Relaxed structures: Sr3SnO

In Sr3SnO, every Sr atom was replaced by Ca or Pb. Each began in the structure of Sr3SnO, and the atoms and the lattice relaxed within its symmetry.

Sr3SnO (Pm-3m), relaxed in PBEsol:
{"group": "Pm-3m", "cell": {"a": 5.092}, "sites": [["O", "1b", 0.5, 0.5, 0.5], ["Sn", "1a", 0, 0, 0], ["Sr", "3c", 0, 0.5, 0.5]]}

Ca3SnO (Pm-3m), held on the lattice of Sr3SnO, relaxed in PBEsol:
{"group": "Pm-3m", "cell": {"a": 5.091}, "sites": [["Ca", "3c", 0, 0.5, 0.5], ["O", "1b", 0.5, 0.5, 0.5], ["Sn", "1a", 0, 0, 0]]}
